Mg5La6Ag (Cmmm)

The starting structure is a calculated one from the Alexandria database (agm006096881).

Our DFT code relaxed the cell in r2SCAN, with our DFT code's soft PAW datasets, plane waves to 500 eV, Gaussian smearing of 0.1 eV. That geometry also served for the hybrid HSE06 (our DFT code). A copy was also relaxed with PBEsol (our DFT code) and the machine-learned potential PET-OMAD-S.

Computing times, on virtual CPUs of a shared AMD EPYC server
Method | k-points | One run
r2SCAN (our DFT code) | 7×7×4 | 2.8 min on 1 CPU
r2SCAN (VASP) | 7×7×4 | not given
PBEsol (our DFT code) | 7×7×4 | 94 s on 1 CPU
r2SCAN+SOC (our DFT code) | 7×7×4 | 2.2 min on 4 CPUs
HSE06 (our DFT code) | 7×7×4 | 73 s on 12 CPUs
PET-OMAD-S | n/a | under 1 s on 1 CPU
One run is the wall time to compute the 12-atom cell from scratch, at fixed geometry with those k-points, plus any analysis of its bands, orbitals and charges, which differs between methods.

HSE06 tends to make a metal's bands too wide and its moments too large, so a GGA is often nearer to measurement. The density of states is a broadened average over interpolated bands, and can be 20% or more from the value at the Fermi level itself.

The crystal is orthorhombic (Cmmm). Its primitive cell in fractional coordinates:
a, b, c = 8.845, 8.845, 7.887 Å; α, β, γ = 90°, 90°, 143.16°
Mg 0.5 0.5 0
Mg 0.8306 0.1694 0
Mg 0.1694 0.8306 0
Mg 0.8254 0.1746 0.5
Mg 0.1746 0.8254 0.5
Ag 0.5 0.5 0.5
La 0 0 0.2559
La 0 0 0.7441
La 0.6624 0.3376 0.2506
La 0.3376 0.6624 0.7494
La 0.3376 0.6624 0.2506
La 0.6624 0.3376 0.7494

Property | Method and value
Formation energy (eV/atom) | r2SCAN gives −0.135, PBEsol gives −0.102, PET-OMAD-S gives −0.172
Volume per atom (Å³) | r2SCAN gives 30.83, PBEsol gives 29.23, PET-OMAD-S gives 29.23
Bulk modulus (GPa) | PBEsol gives 39
Density of states within 0.4 eV of E_F (states/eV per atom) | r2SCAN gives 0.99, HSE06 gives 0.86, PBEsol gives 1.02
Shear modulus (GPa) | PBEsol gives 20
Debye temperature from elasticity (K) | PBEsol gives 214
Highest phonon at Γ (cm⁻¹) | PBEsol gives 213, PET-OMAD-S gives 211

It has no band gap in r2SCAN, and the states at the Fermi level are mainly La d. It has none in HSE06 either.

At 0 K, PBEsol finds no imaginary vibration at the zone centre, though PET-OMAD-S finds it unstable, with imaginary vibration at the zone centre (down to 39i cm⁻¹).